Triclinic TaV3Pd4 from first principles

TaV3Pd4 was derived from TaPd (P4/nmm) by replacing 75% of the Ta by V in an ordered pattern, then rearranging the Ta and V atoms into a pattern of space group P-1.

Structure relaxed by r2SCAN in the program VASP. Relaxed separately: PBEsol (VASP).

Computing times, on virtual CPUs of a shared Intel Xeon server
Method | k-points | One run
r2SCAN (VASP) | 7×8×8 | not given
r2SCAN (GPAW) | 7×8×8 | 67 min on 8 CPUs
PBEsol (VASP) | 7×8×8 | not given
One run is the wall time to compute the 16-atom cell from scratch, at fixed geometry with those k-points, plus any analysis of its bands, orbitals and charges, which differs between methods.

The density of states is a broadened average over interpolated bands, and can be 20% or more from the value at the Fermi level itself. The k-mesh alone changes the proportions of a cell here by 7.0%, so axial ratios and single lattice constants are uncertain by about that much. The k-mesh alone can make changes of about 3% in the density of states, so its trend here is hardly resolved.

{"space_group": "P-1 (No. 2)", "abc_angstrom": [6.204, 6.299, 6.825], "angles": [62.52, 89.9, 89.98], "sites": [["Pd", "2i", 0.6327, 0.4294, 0.3667], ["Pd", "2i", 0.1159, 0.9682, 0.3432], ["Pd", "2i", 0.1173, 0.4297, 0.3646], ["Pd", "2i", 0.3666, 0.0364, 0.6505], ["Ta", "2i", 0.3738, 0.7985, 0.1475], ["V", "2i", 0.8784, 0.3273, 0.1135], ["V", "2i", 0.1214, 0.1931, 0.8704], ["V", "2i", 0.3736, 0.3206, 0.1213]]}

At 0 K, the machine-learned potential PET-OMAD-S finds no imaginary vibration at the zone centre. In r2SCAN another ordering, of space group Amm2, lies 6 meV/atom lower.

Property | Method and value
Formation energy (eV/atom) | r2SCAN gives −0.235, PBEsol gives −0.226
Volume per atom (Å³) | r2SCAN gives 14.79, PBEsol gives 14.44
Density of states within 0.4 eV of E_F (states/eV per atom) | r2SCAN gives 0.84, PBEsol gives 0.90

It has no band gap in r2SCAN, and the states at the Fermi level are mainly V d.